Relaxed structures from a DFT study of Mo on Ba's site in BaTiO3 (P4mm)

They can include metastable forms and reference structures, such as a clean host or a free molecule. Learned potentials proposed many of the starting structures, and made any amorphous part.

A periodic cell (Ba11MoO36Ti12, charge +4), relaxed in r2SCAN:
60
Lattice="-3.972 -7.944 -4.1134 3.972 -7.944 4.1134 -7.944 3.972 4.1134" pbc="T T T"
O -3.865 -8.054 -3.649
Ti -5.812 -6.099 -2.208
O -3.867 -10.036 -1.968
O -5.972 -7.952 -1.971
O -7.998 -5.949 -1.967
O -3.925 -5.936 -1.978
Ti -1.984 -9.918 -1.724
Ba -3.962 -7.956 -0.038
Ba -7.925 -4.036 0
Ba -3.931 -4.045 -0.003
O -5.933 -2.002 0.029
O -1.987 -13.882 0.1
O -1.931 -9.978 0.066
O -5.942 -6 0.118
O -1.928 -5.999 0.081
O -1.955 -2.06 0.067
O -5.947 -9.987 0.2
Ti -2.017 -6.061 1.907
Ti -5.991 -5.979 1.922
Ti -9.925 -2.133 1.92
Ti -1.895 -2.033 1.866
Ti -5.804 -9.844 2
O -9.841 -7.958 2.027
O -7.942 -6.006 2.035
Ti -5.95 -2.055 1.968
O -1.946 -11.879 2.119
O -3.942 -9.979 2.108
O 0.054 -9.939 2.099
O -5.961 -7.993 2.124
O -1.941 -7.971 2.083
O -3.936 -6.006 2.069
O 0.093 -6.003 2.081
O -5.94 -3.988 2.068
O -1.927 -3.976 2.078
O -7.863 -2.017 2.09
O -3.96 -1.996 2.056
O -9.847 -0.019 2.083
O -5.971 0.037 2.142
Ti -1.948 -10.024 2.167
O -9.805 -4.043 2.157
O -7.875 -10.161 2.272
Ba -3.917 -3.988 3.849
Ba -7.908 -8.033 4.129
Ba -3.939 -7.965 4.088
Ba 0.106 -8.003 4.092
O -1.938 -5.987 4.125
Ba -7.878 -3.987 4.138
Ba 0.011 -4.001 4.126
Ba -3.906 -0.067 4.063
Ba -7.952 -0.046 4.093
O -5.86 -9.952 4.228
O -5.874 -2.04 4.236
O -5.897 -5.964 4.263
Ti -1.846 -6.093 5.89
Ti -6.032 -6.139 6.085
Ti -6.037 -1.873 6.077
O -3.879 -5.824 6.379
O -2.124 -4.073 6.389
O -5.716 -4.01 6.363
Mo -3.95 -4.007 7.047

A periodic cell (Ba11MoO36Ti12, charge +2, atomic moments summing to 1.8 μB), relaxed in r2SCAN:
60
Lattice="-3.972 -7.944 -4.1134 3.972 -7.944 4.1134 -7.944 3.972 4.1134" pbc="T T T"
Ti -5.861 -6.034 -2.187
Ti -2.121 -9.78 -2.139
O -5.956 -7.92 -1.978
O -7.97 -5.948 -1.964
O -3.952 -5.919 -1.995
O -3.952 -9.953 -1.861
O -1.961 -7.927 -1.892
Ba -3.989 -7.918 -0.006
Ba -7.952 -3.978 -0.037
Ba -3.97 -3.978 -0.014
O -2.014 -13.867 0.128
O -1.968 -9.932 0.106
O -5.949 -5.968 0.129
O -1.971 -5.951 0.121
O -10.342 -5.574 0.076
O -5.958 -1.97 0.121
O -1.832 -1.955 0.113
O -6.016 -9.917 0.17
Ti -1.998 -9.961 1.945
Ti -6.05 -5.93 1.947
Ti -9.961 -2.024 1.944
Ti -5.986 -2.019 1.943
Ti -1.966 -1.975 1.927
Ti -5.915 -9.864 1.985
O -9.87 -7.97 2.039
Ti -2.039 -5.99 1.954
O -7.973 -5.936 2.011
O -1.965 -11.87 2.122
O -3.998 -9.953 2.101
O 0.052 -9.897 2.113
O -6.032 -7.981 2.136
O -1.975 -7.957 2.107
O -3.946 -5.982 2.106
O 0.095 -6.038 2.1
O -5.947 -3.978 2.088
O -1.935 -3.977 2.105
O -7.902 -1.992 2.121
O -3.919 -1.981 2.057
O -9.881 0.011 2.095
O -5.958 0.017 2.154
O -7.886 -10.243 2.383
Ba -3.956 -3.976 3.981
Ba -7.974 -7.971 4.08
Ba -3.973 -7.952 4.079
Ba 0.074 -7.982 4.075
Ba -7.942 -3.958 4.097
Ba 0.008 -3.98 4.089
Ba -7.936 -0.015 4.107
Ba -3.976 -0.006 4.077
O -1.935 -5.995 4.2
O -5.974 -5.942 4.217
O -5.934 -9.99 4.253
O -5.863 -2.052 4.281
Ti -1.867 -6.065 6.009
Ti -6.026 -6.043 6.048
Ti -5.994 -1.931 6.115
O -3.942 -5.866 6.209
O -2.105 -4.01 6.253
O -5.67 -4.049 6.43
Mo -3.806 -4.209 7.285

A periodic cell (Ba11MoO36Ti12, charge +3, atomic moments summing to 0.9 μB), relaxed in r2SCAN:
60
Lattice="-3.972 -7.944 -4.1134 3.972 -7.944 4.1134 -7.944 3.972 4.1134" pbc="T T T"
O -3.838 -8.084 -3.581
Ti -5.815 -6.102 -2.183
O -7.998 -5.96 -1.952
O -3.922 -5.929 -1.953
O -3.867 -10.05 -1.933
O -5.978 -7.956 -1.949
Ti -1.984 -9.929 -1.713
Ba -3.963 -7.952 -0.028
Ba -7.935 -4.023 0.009
Ba -3.93 -4.033 0.002
O -5.931 -1.995 0.042
O -1.984 -13.884 0.13
O -1.924 -9.989 0.082
O -5.943 -5.997 0.125
O -1.922 -5.989 0.091
O -1.955 -2.059 0.09
O -5.932 -9.977 0.178
Ti -5.987 -5.983 1.936
Ti -1.998 -6.049 1.921
Ti -9.923 -2.125 1.934
Ti -1.895 -2.03 1.889
Ti -5.845 -9.875 1.986
O -9.84 -7.957 2.036
O -7.945 -6.009 2.032
Ti -5.948 -2.046 1.981
O -1.948 -11.883 2.133
O -3.938 -9.975 2.107
O 0.058 -9.94 2.103
O -5.953 -7.996 2.118
O -1.94 -7.967 2.082
O -3.932 -6.004 2.076
O 0.097 -6.002 2.083
O -5.938 -3.991 2.074
O -1.93 -3.98 2.093
O -7.864 -2.012 2.095
O -3.955 -1.999 2.065
O -9.853 -0.011 2.092
O -5.962 0.027 2.141
O -7.886 -10.112 2.217
Ti -1.953 -10.023 2.175
O -9.793 -4.042 2.192
Ba -3.934 -3.988 3.89
Ba -7.894 -8.052 4.125
Ba -3.961 -7.976 4.091
Ba 0.125 -8 4.082
O -1.929 -6.004 4.122
Ba -7.866 -3.985 4.138
Ba 0.017 -4.021 4.125
Ba -3.913 -0.073 4.077
Ba -7.944 -0.035 4.093
O -5.865 -9.958 4.242
O -5.916 -5.977 4.235
O -5.889 -2.025 4.212
Ti -1.868 -6.079 5.896
Ti -6.004 -6.105 6.069
Ti -6 -1.918 6.062
O -3.886 -5.863 6.323
O -2.075 -4.062 6.333
O -5.754 -3.999 6.31
Mo -3.923 -4.02 7.115

A periodic cell (Ba11MoO36Ti12, charge +4), relaxed in r2SCAN:
60
Lattice="-3.972 -7.944 -4.1134 3.972 -7.944 4.1134 -7.944 3.972 4.1134" pbc="T T T"
Ti -5.79 -6.023 -2.159
O -5.965 -7.87 -1.941
O -3.935 -5.859 -1.866
O -3.896 -9.894 -1.792
Ti -1.957 -9.861 -1.806
O -1.907 -7.935 -1.845
Ti -1.958 -6.033 -1.759
Ba -3.91 -11.947 0.005
O -5.944 -9.875 -0.017
Ba -8.044 -3.989 0.012
Ba -3.93 -3.938 0.02
O -1.898 -9.944 0.073
Ba -3.966 -7.893 0.069
O -5.958 -5.917 0.135
O -1.892 -5.916 0.057
O -1.339 -1.608 0.106
O -1.955 -13.816 0.151
Ti -6.054 -9.857 1.771
O -7.873 -9.695 1.936
Ti -5.991 -5.927 1.942
O -8.057 -1.961 1.949
Ti -5.855 -1.995 1.91
O -7.954 -5.962 2.048
O -1.891 -3.808 1.992
O -3.997 -1.941 1.976
Ti -1.738 -1.934 2.043
O -5.941 0.036 2.046
O -4.05 -13.802 2.116
O -1.926 -11.825 2.137
O -3.977 -9.976 2.122
Ti -2.05 -10.012 2.12
O -5.882 -7.964 2.146
O -9.923 -7.891 2.054
O -1.946 -7.883 2.069
Ti -1.959 -6.041 2.085
O 0.128 -6.009 2.085
O -3.873 -5.907 2.065
O -5.973 -3.932 2.057
O 0.186 -9.822 2.157
Ba -3.951 -3.937 3.959
Ba -3.998 0.088 4.031
O -1.974 -9.893 4.125
Ba -7.913 -8.013 4.112
Ba -3.945 -7.946 4.073
Ba 0.207 -7.943 4.072
O -1.902 -5.947 4.075
Ba -7.862 -0.022 4.099
O -6.434 2.302 4.099
O -7.274 -11.016 4.222
O -5.936 -5.924 4.152
Ba -7.85 -3.967 4.156
O -5.925 -1.986 4.195
Ti -1.885 -6.045 5.932
Ti -5.942 -6.078 5.957
O -5.925 -7.933 6.144
O -3.904 -5.961 6.083
Ti -5.894 -1.862 6.052
O -2.284 -3.952 6.193
O -5.371 -3.908 6.416
Mo -3.841 -4.495 7.551

A periodic cell (Ba11MoO36Ti12, charge +3, atomic moments summing to 0.9 μB), relaxed in r2SCAN:
60
Lattice="-3.972 -7.944 -4.1134 3.972 -7.944 4.1134 -7.944 3.972 4.1134" pbc="T T T"
O -3.965 -9.982 -2
O -1.965 -7.987 -2.004
O -6.015 -8.001 -1.833
Ti -5.831 -6.005 -1.801
O -3.921 -5.935 -1.822
Ba -0.079 -3.907 -0.063
Ba -0.048 -12.008 -0.014
Ba -3.949 -7.993 0.01
Ba -0.05 -7.975 -0.048
O -5.97 -5.977 0.043
Ba -7.992 -4.01 -0.009
Ba -3.967 -3.951 0.022
O -1.995 -9.973 0.132
O -9.903 -6.046 0.123
O -1.938 -5.993 0.117
O -5.953 -2.028 0.07
O -1.996 -1.887 0.08
O -1.154 -14.787 0.198
O -5.94 -10.038 0.175
Ti -10.055 -5.921 1.913
Ti -2.053 -5.923 1.925
Ti -9.98 -2.107 1.923
Ti -6.021 -2.003 1.914
Ti -1.991 -1.891 1.913
O -1.973 -12.078 2.004
Ti -5.877 -9.898 1.984
Ti -1.982 -9.914 1.964
O -7.953 -2.014 2.044
O -3.997 -10.04 2.135
O 0.023 -9.947 2.08
O -5.986 -8.008 2.097
O -1.99 -8.031 2.118
O -7.9 -6.009 2.111
Ti -6.051 -5.96 2.102
O -3.954 -6.008 2.069
O -5.976 -4.017 2.076
O -1.969 -4.019 2.057
O -3.982 -1.984 2.076
O -9.89 0.041 2.08
O -6.041 0.032 2.067
O 0.046 -6.031 2.159
O 1.989 -4.067 2.15
O -6.28 -11.894 2.394
Ba -3.954 -3.975 3.915
Ba -3.967 -7.966 4.078
Ba 0.004 -7.944 4.112
Ba -0.02 -3.989 4.085
O -6.037 -1.954 4.08
Ba -3.984 -0.036 4.106
O -6.04 -9.934 4.234
O -5.947 -5.993 4.158
O -2.05 -5.9 4.3
Ti -6.103 -1.898 5.856
Ti -6.046 -6.083 6.058
Ti -1.93 -6.02 6.122
O -5.859 -3.948 6.128
O -0.029 -5.959 6.162
O -4.044 -2.139 6.162
O -4.064 -5.693 6.429
Mo -4.237 -3.788 7.196

A periodic cell (Ba11MoO36Ti12, charge +2, atomic moments summing to 1.8 μB), relaxed in r2SCAN:
60
Lattice="-3.972 -7.944 -4.1134 3.972 -7.944 4.1134 -7.944 3.972 4.1134" pbc="T T T"
Ti -5.853 -6.032 -2.182
O -1.943 -11.944 -2.006
O -3.952 -9.95 -1.952
O -1.958 -7.941 -1.974
O -7.973 -5.917 -2.007
O -3.954 -5.923 -1.975
O -1.943 -3.936 -2.006
O -5.971 -7.922 -1.949
Ba -3.973 -7.937 -0.033
Ba -7.952 -3.986 -0.021
Ba -3.977 -3.98 -0.012
Ba -0.024 -3.967 -0.022
O -1.943 -13.952 0.114
O -1.987 -9.925 0.136
O -5.958 -5.964 0.128
O -1.98 -5.966 0.118
O -9.985 -5.922 0.109
O -5.964 -1.977 0.115
O -1.893 -1.893 0.092
O -5.982 -9.953 0.179
Ti -2.049 -5.987 1.946
Ti -10.02 -5.879 1.924
Ti -9.951 -2.059 1.927
Ti -5.983 -2.013 1.944
Ti -1.96 -1.956 1.912
Ti -1.993 -9.966 1.959
Ti -5.893 -9.854 1.995
Ti -6.032 -5.935 1.951
O -1.966 -11.889 2.104
O -4.007 -9.973 2.124
O 0.033 -9.891 2.114
O -6.01 -7.981 2.128
O -1.992 -7.942 2.125
O -7.93 -5.953 2.096
O -3.957 -5.971 2.102
O 0.045 -6.001 2.115
O -5.954 -3.966 2.093
O -1.963 -3.951 2.077
O -7.935 -1.986 2.1
O -3.954 -1.959 2.068
O -5.998 0.035 2.114
Ba -3.96 -3.958 3.968
Ba -7.969 -7.963 4.086
Ba 0.019 -7.953 4.092
Ba -3.967 -7.938 4.091
Ba -7.954 -3.969 4.086
Ba -0.001 -3.976 4.081
Ba -3.978 0 4.084
O -5.973 -9.948 4.234
O -5.945 -5.942 4.24
O -5.928 -2 4.245
O -1.996 -5.927 4.258
Ti -6.04 -6.053 6.066
Ti -1.886 -6.037 6.085
Ti -6.049 -1.896 6.075
O -3.98 -5.759 6.342
O -5.758 -3.973 6.343
O -2.215 -3.98 6.395
O -3.975 -2.216 6.393
Mo -4.012 -4.008 7.261

A periodic cell (Ba25MoO78Ti26, charge +4), relaxed in r2SCAN:
130
Lattice="11.9159 3.972 0 0 11.9159 -4.1134 3.972 0 12.3402" pbc="T T T"
O 5.956 13.884 -4.004
O 11.989 15.786 -3.631
Ti 9.947 13.973 -2.212
O 1.991 7.968 -2.081
O 3.901 9.903 -2.085
Ti 5.93 9.919 -2.146
Ti 9.899 10.008 -2.149
O 0.024 5.951 -2.001
O 5.952 7.918 -1.993
O 7.951 9.898 -2.016
O 5.952 11.888 -2.005
O 9.939 11.881 -2.009
O 11.957 13.814 -1.951
O 7.976 13.884 -2.021
O 2.042 11.873 -1.94
Ti 1.936 9.973 -1.72
Ba 3.989 3.983 0.023
Ba 7.934 3.961 0.006
Ba 3.981 7.911 0.016
Ba 7.931 7.944 -0.014
Ba 11.916 7.939 0.006
Ba 4.002 11.936 -0.009
Ba 7.952 11.918 -0.043
Ba 11.87 11.882 0.037
O 2.031 1.998 0.112
O 5.962 5.945 0.108
O 1.978 5.974 0.107
O 9.92 5.958 0.085
O 1.985 9.911 0.091
O 5.933 9.917 0.08
O 9.927 9.915 0.096
O 9.943 13.906 0.136
Ti 1.932 1.928 1.92
Ti 6.001 5.933 1.949
Ti 9.994 5.892 1.895
Ti 5.976 9.886 1.918
Ti 9.924 9.879 1.937
Ti 5.942 1.979 1.956
Ti 1.991 5.895 1.952
Ti 9.915 13.885 1.955
O 3.988 1.972 2.108
O 1.983 3.973 2.092
O 5.966 3.964 2.104
O 9.883 3.965 2.145
O 7.935 5.949 2.09
O 3.953 5.96 2.108
O 11.915 6.005 2.149
O 5.954 7.945 2.09
O 9.924 7.949 2.088
O 1.975 7.982 2.128
Ti 1.962 9.879 2.133
O 3.957 9.932 2.095
O 7.927 9.927 2.081
O 11.902 9.925 2.109
O 5.967 11.935 2.081
O 9.92 11.932 2.111
O 11.94 13.913 2.132
Ba 3.978 11.944 3.871
Ba 7.999 7.883 4.039
Ba 7.98 11.921 4.038
Ba 3.968 3.944 4.06
Ba 7.95 3.963 4.08
Ba 11.869 3.999 4.114
Ba 3.967 7.869 4.052
Ba 11.904 7.934 4.084
O 5.951 9.929 4.135
Ba 11.876 11.858 4.068
O 1.975 1.984 4.233
O 5.976 1.993 4.215
O 13.896 9.92 4.247
O 13.934 13.922 4.221
O 5.952 5.973 4.253
O 9.926 5.958 4.254
O 9.892 9.927 4.258
O 9.929 13.897 4.257
Ti 6.05 9.829 5.905
Ti 5.971 1.956 6.038
Ti 13.876 5.926 6.047
Ti 5.964 5.877 6.082
Ti 9.92 5.948 6.079
Ti 13.941 9.835 6.08
Ti 9.993 9.919 6.093
Ti 13.78 13.756 6.109
Ti 9.912 13.89 6.08
O 3.983 2.005 6.206
O 7.938 2.008 6.235
O 5.955 3.996 6.233
O 9.929 3.994 6.244
O 13.895 3.984 6.212
O 3.956 5.967 6.239
O 7.917 5.99 6.234
O 11.918 5.979 6.241
O 9.898 7.974 6.241
O 13.896 7.958 6.241
O 11.892 9.948 6.229
O 9.925 11.932 6.244
O 13.935 11.95 6.211
O 11.952 13.923 6.207
O 5.891 8.039 6.289
O 7.839 9.992 6.286
O 4.02 10.094 6.382
O 5.78 11.833 6.42
Mo 3.958 11.917 7.06
Ba 3.968 3.97 8.199
Ba 7.952 3.989 8.182
Ba 11.878 3.993 8.191
Ba 3.939 7.936 8.249
Ba 7.964 7.918 8.221
Ba 11.89 7.95 8.197
Ba 11.881 11.893 8.245
O 13.91 9.937 8.341
Ba 7.955 11.925 8.274
O 13.873 13.848 8.306
O 5.937 1.94 8.422
O 13.943 5.913 8.402
O 5.948 5.959 8.354
O 9.912 5.962 8.363
O 9.909 9.918 8.352
Ti 6.079 2.116 10.234
Ti 5.906 6.045 10.187
Ti 9.841 5.952 10.207
Ti 13.77 6.079 10.222
O 7.934 1.938 10.349
O 5.937 3.933 10.342
O 9.921 3.942 10.349
O 7.946 5.937 10.347
O 11.945 5.909 10.338
O 13.946 7.9 10.336
O 4.009 1.779 10.503
O 14.101 3.93 10.483

A periodic cell (Ba25MoO78Ti26, charge +2, atomic moments summing to 1.8 μB), relaxed in r2SCAN:
130
Lattice="11.9159 3.972 0 0 11.9159 -4.1134 3.972 0 12.3402" pbc="T T T"
Ti 5.925 9.936 -2.167
Ti 9.95 13.978 -2.171
O 1.973 7.964 -2.101
O 3.935 9.934 -2.106
Ti 9.92 9.997 -2.148
Ti 1.851 10.077 -2.14
O 0.024 5.945 -2.006
O 5.97 7.922 -2.002
O 7.974 9.895 -2.008
O 5.977 11.898 -2.014
O 9.952 11.89 -2.015
O 7.982 13.895 -2.038
O 1.996 11.931 -1.882
O 11.904 13.887 -1.874
Ba 3.958 7.962 -0.05
Ba 3.972 3.979 -0.004
Ba 7.965 3.967 0.001
Ba 7.948 7.943 -0.033
Ba 11.921 7.92 -0.004
Ba 3.986 11.916 -0.038
Ba 7.953 11.919 -0.041
Ba 11.907 11.912 -0.004
O 1.978 1.895 0.128
O 5.959 1.98 0.106
O 1.988 5.973 0.09
O 5.965 5.952 0.093
O 9.919 5.968 0.129
O 1.986 9.929 0.096
O 5.946 9.926 0.083
O 9.942 9.921 0.096
O 9.916 13.909 0.131
Ti 1.931 1.965 1.94
Ti 5.936 1.989 1.947
Ti 1.996 5.948 1.932
Ti 9.984 5.908 1.923
Ti 5.987 5.954 1.934
Ti 1.977 9.92 1.932
Ti 5.967 9.903 1.922
Ti 9.934 9.894 1.934
Ti 9.927 13.885 1.952
O 3.993 1.972 2.099
O 1.99 3.96 2.078
O 5.965 3.966 2.101
O 9.913 3.982 2.15
O 3.967 5.959 2.095
O 7.933 5.957 2.102
O 11.916 5.985 2.142
O 5.961 7.943 2.083
O 1.989 7.952 2.104
O 9.936 7.961 2.107
O 3.977 9.928 2.09
O 7.946 9.927 2.081
O 11.927 9.928 2.105
O 5.967 11.921 2.092
O 9.93 11.925 2.11
O 11.923 13.91 2.107
Ba 3.971 7.92 4.048
Ba 3.976 11.904 3.974
Ba 3.975 3.961 4.059
Ba 7.944 3.97 4.085
Ba 11.889 3.998 4.122
Ba 7.986 7.907 4.052
Ba 11.918 7.947 4.087
Ba 7.969 11.908 4.055
Ba 11.913 11.896 4.057
O 1.983 2.008 4.24
O 5.976 1.986 4.222
O 5.956 5.974 4.244
O 5.988 9.903 4.197
O 13.91 9.928 4.246
O 9.936 5.965 4.258
O 9.922 9.933 4.256
O 9.941 13.897 4.257
O 13.9 13.929 4.251
Ti 6.069 9.824 6.01
Ti 5.966 1.956 6.054
Ti 5.965 5.894 6.073
Ti 13.905 5.939 6.055
Ti 9.931 5.952 6.084
Ti 9.999 9.92 6.09
Ti 13.934 9.874 6.079
Ti 13.829 13.824 6.074
Ti 9.922 13.894 6.086
O 3.981 2 6.206
O 7.935 1.998 6.242
O 5.959 3.991 6.219
O 9.932 3.984 6.245
O 13.902 3.98 6.201
O 3.971 5.97 6.234
O 7.937 5.979 6.232
O 9.929 7.964 6.24
O 13.907 7.962 6.244
O 11.918 9.95 6.227
O 3.995 10.044 6.23
O 5.832 11.88 6.249
O 9.952 11.933 6.241
O 13.935 11.953 6.232
O 11.955 13.956 6.243
O 11.932 5.975 6.251
O 5.939 7.986 6.268
O 7.91 9.963 6.263
Mo 4.155 11.706 7.289
Ba 3.968 3.976 8.19
Ba 7.95 3.976 8.191
Ba 11.901 3.978 8.184
Ba 7.961 7.936 8.213
Ba 11.926 7.933 8.222
Ba 3.969 7.955 8.209
Ba 7.939 11.911 8.223
Ba 11.921 11.912 8.231
O 5.962 5.937 8.348
O 9.951 9.922 8.335
O 13.913 9.922 8.349
O 5.558 10.317 8.308
O 5.927 1.973 8.369
O 13.973 5.888 8.417
O 9.928 5.96 8.363
O 14.023 13.941 8.35
Ti 6.02 2.061 10.196
Ti 9.874 5.947 10.207
Ti 13.871 5.988 10.25
Ti 5.915 6.053 10.181
O 7.927 1.94 10.339
O 9.915 3.956 10.348
O 7.95 5.94 10.336
O 11.988 5.87 10.343
O 13.993 7.861 10.343
O 5.905 3.902 10.352
O 4.034 1.671 10.582
O 14.201 3.911 10.567

A periodic cell (Ba25MoO78Ti26, charge +3, atomic moments summing to 0.9 μB), relaxed in r2SCAN:
130
Lattice="11.9159 3.972 0 0 11.9159 -4.1134 3.972 0 12.3402" pbc="T T T"
O 5.956 13.883 -3.998
O 12.022 15.755 -3.572
Ti 9.949 13.969 -2.192
O 1.993 7.964 -2.07
O 3.902 9.899 -2.078
Ti 5.929 9.923 -2.14
Ti 9.903 9.996 -2.143
O 0.025 5.946 -1.995
O 5.953 7.915 -1.985
O 7.951 9.896 -2.009
O 5.952 11.886 -1.997
O 9.939 11.873 -1.996
O 7.973 13.881 -2.009
O 2.055 11.874 -1.904
O 11.954 13.801 -1.914
Ti 1.934 9.97 -1.705
Ba 3.981 3.972 0.017
Ba 7.956 3.959 -0.006
Ba 3.984 7.906 0.024
Ba 7.943 7.931 -0.021
Ba 11.915 7.911 -0.008
Ba 4.002 11.937 0.011
Ba 7.953 11.915 -0.033
Ba 11.872 11.874 0.049
O 2.031 1.992 0.133
O 5.965 5.94 0.112
O 1.978 5.966 0.112
O 9.918 5.955 0.111
O 1.992 9.903 0.1
O 5.934 9.915 0.085
O 9.93 9.907 0.104
O 9.939 13.903 0.148
Ti 1.93 1.921 1.934
Ti 9.999 5.884 1.909
Ti 5.978 9.88 1.927
Ti 9.929 9.868 1.946
Ti 5.941 1.979 1.963
Ti 1.993 5.889 1.958
Ti 6.005 5.928 1.953
Ti 9.915 13.878 1.969
O 3.994 1.973 2.119
O 1.984 3.974 2.105
O 5.966 3.963 2.111
O 7.93 5.947 2.103
O 3.952 5.957 2.113
O 5.955 7.941 2.091
O 9.924 7.949 2.102
O 1.975 7.975 2.131
O 3.96 9.929 2.104
O 7.93 9.924 2.084
O 11.902 9.922 2.119
O 5.969 11.935 2.091
O 9.92 11.931 2.12
O 11.938 13.911 2.134
O 9.879 3.96 2.168
O 11.917 6.007 2.172
Ti 1.965 9.875 2.158
Ba 3.976 11.944 3.909
Ba 3.968 3.945 4.074
Ba 7.947 3.961 4.095
Ba 11.872 3.998 4.131
Ba 3.969 7.875 4.07
Ba 7.995 7.886 4.053
Ba 11.907 7.935 4.098
O 5.964 9.918 4.125
Ba 7.977 11.918 4.054
Ba 11.876 11.863 4.086
O 5.976 1.993 4.229
O 13.922 13.909 4.198
O 1.977 1.989 4.252
O 5.953 5.976 4.261
O 9.925 5.957 4.267
O 9.892 9.926 4.265
O 13.896 9.926 4.253
O 9.929 13.896 4.262
Ti 6.037 9.846 5.902
Ti 5.969 1.954 6.059
Ti 5.964 5.886 6.092
Ti 9.92 5.944 6.093
Ti 13.876 5.928 6.071
Ti 9.985 9.917 6.101
Ti 13.939 9.853 6.088
Ti 13.802 13.796 6.107
Ti 9.898 13.889 6.09
O 3.984 2.006 6.218
O 7.94 2.007 6.242
O 5.954 4.003 6.239
O 13.896 3.981 6.22
O 3.958 5.974 6.246
O 7.92 5.989 6.244
O 11.916 5.978 6.248
O 13.895 7.967 6.245
O 11.891 9.95 6.237
O 13.93 11.959 6.217
O 11.956 13.922 6.21
O 9.929 3.993 6.255
O 5.903 8.036 6.298
O 9.901 7.971 6.251
O 7.848 9.98 6.291
O 4.014 10.055 6.323
O 9.924 11.928 6.252
O 5.822 11.842 6.355
Mo 3.98 11.887 7.123
Ba 3.965 3.969 8.209
Ba 7.949 3.983 8.198
Ba 11.882 3.987 8.207
Ba 7.963 7.918 8.228
Ba 11.899 7.948 8.211
Ba 3.942 7.953 8.245
Ba 11.89 11.901 8.243
O 13.913 9.941 8.346
Ba 7.938 11.922 8.264
O 13.878 13.851 8.328
O 5.952 1.954 8.388
O 13.924 5.929 8.364
O 5.949 5.957 8.36
O 9.914 5.961 8.369
O 9.911 9.918 8.358
Ti 6.033 2.08 10.212
Ti 5.909 6.033 10.194
Ti 9.856 5.952 10.215
Ti 13.808 6.035 10.197
O 5.937 3.92 10.342
O 11.95 5.907 10.336
O 13.945 7.887 10.333
O 3.998 1.808 10.443
O 7.931 1.94 10.35
O 9.922 3.942 10.355
O 14.064 3.938 10.425
O 7.949 5.934 10.354

A periodic cell (Ba25MoO78Ti26, charge +4), relaxed in r2SCAN:
130
Lattice="11.9159 3.972 0 0 11.9159 -4.1134 3.972 0 12.3402" pbc="T T T"
O 5.949 13.875 -4.027
Ti 9.945 9.973 -2.15
O 3.881 9.906 -2.075
Ti 5.988 9.929 -2.145
O 9.955 11.95 -2.071
O 7.956 13.886 -2.107
O 1.961 7.929 -2.035
O 5.986 7.913 -2.002
O 7.937 9.937 -2.017
O 11.916 9.884 -2
O 5.926 11.901 -2.009
Ti 1.971 9.971 -1.869
O 1.981 11.894 -1.851
Ti 10.085 13.955 -1.931
O 11.913 13.853 -1.753
Ba 4.008 3.96 0.008
Ba 8.039 3.953 -0.014
Ba 3.999 7.893 -0.016
Ba 7.951 7.915 -0.037
Ba 11.929 7.879 -0.009
Ba 11.92 11.838 0.047
Ba 4.021 11.888 0.032
Ba 7.954 11.89 -0.036
O 0.556 0.833 0.147
O 1.983 5.931 0.11
O 5.988 5.905 0.09
O 9.942 5.983 0.092
O 2.015 9.897 0.067
O 5.941 9.906 0.079
O 9.944 9.903 0.084
O 9.904 13.896 0.061
Ti 6.047 1.971 1.93
Ti 6.037 5.91 1.938
Ti 10.036 5.881 1.921
Ti 9.953 9.841 1.934
Ti 6.002 9.861 1.925
O 3.821 1.961 1.99
O 1.948 3.912 2.027
Ti 2.011 5.847 1.954
Ti 1.996 9.823 2.014
Ti 9.91 13.86 1.989
O 5.951 3.932 2.091
O 3.943 5.917 2.092
O 7.931 5.932 2.092
O 5.958 7.919 2.07
O 1.98 7.956 2.1
O 9.92 7.951 2.095
O 3.951 9.913 2.089
O 7.938 9.915 2.062
O 11.902 9.913 2.115
O 5.977 11.917 2.071
O 9.92 11.939 2.096
O 11.916 13.894 2.094
O 9.917 3.976 2.197
O 11.887 6.026 2.258
Ti 1.961 1.919 2.387
Ba 3.995 7.864 4.039
Ba 7.994 7.888 4.048
Ba 3.994 11.874 4.005
Ba 7.977 11.877 4.04
Ba 4.003 3.95 4.088
Ba 7.944 3.968 4.099
O 6.01 9.888 4.138
Ba 11.876 11.866 4.074
O 13.896 13.908 4.145
O 2.007 2.011 4.189
O 5.963 1.974 4.178
Ba 11.889 3.986 4.231
O 5.973 5.949 4.219
Ba 11.877 7.954 4.152
O 13.896 9.908 4.22
O 9.918 5.958 4.289
O 9.9 9.927 4.268
O 9.912 13.871 4.268
Ti 6.05 9.803 5.943
Ti 5.959 1.934 6.027
Ti 13.877 13.79 5.968
Ti 5.981 5.892 6.052
Ti 9.899 5.952 6.109
O 4.032 9.873 6.125
Ti 9.974 9.922 6.11
Ti 13.936 9.851 6.061
Ti 9.811 13.864 6.124
O 3.991 1.994 6.2
O 7.958 1.99 6.198
O 5.962 3.989 6.198
O 13.901 4.012 6.199
O 3.973 5.981 6.202
O 7.94 5.958 6.246
O 11.946 5.98 6.247
O 5.99 7.957 6.229
O 13.909 7.977 6.231
O 11.901 9.947 6.235
O 13.923 11.961 6.233
O 9.936 3.964 6.251
Ti 13.884 5.885 6.295
O 9.9 7.966 6.26
O 7.876 10.007 6.276
O 5.636 11.881 6.256
O 9.95 11.934 6.255
O 12.064 13.985 6.27
Mo 4.048 11.307 7.601
O 5.989 1.967 8.244
Ba 11.859 3.943 8.223
Ba 3.972 4.005 8.164
Ba 7.95 3.972 8.194
Ba 4.001 7.873 8.222
Ba 7.94 7.93 8.238
Ba 11.897 7.937 8.229
Ba 11.924 11.911 8.204
O 13.917 5.904 8.275
O 5.439 10.194 8.322
Ba 7.857 11.889 8.267
O 5.965 5.921 8.381
O 9.932 5.944 8.362
O 9.909 9.948 8.354
O 13.903 9.93 8.356
O 14.519 14.247 8.374
Ti 5.869 2.01 10.018
O 4 2.146 10.168
Ti 9.892 5.921 10.206
Ti 5.948 5.973 10.214
Ti 13.937 6.037 10.239
O 12.033 5.827 10.316
O 7.965 5.938 10.348
O 13.884 7.909 10.315
O 7.874 1.878 10.392
O 6.007 3.886 10.402
O 9.91 3.93 10.353
O 14.437 3.945 10.519
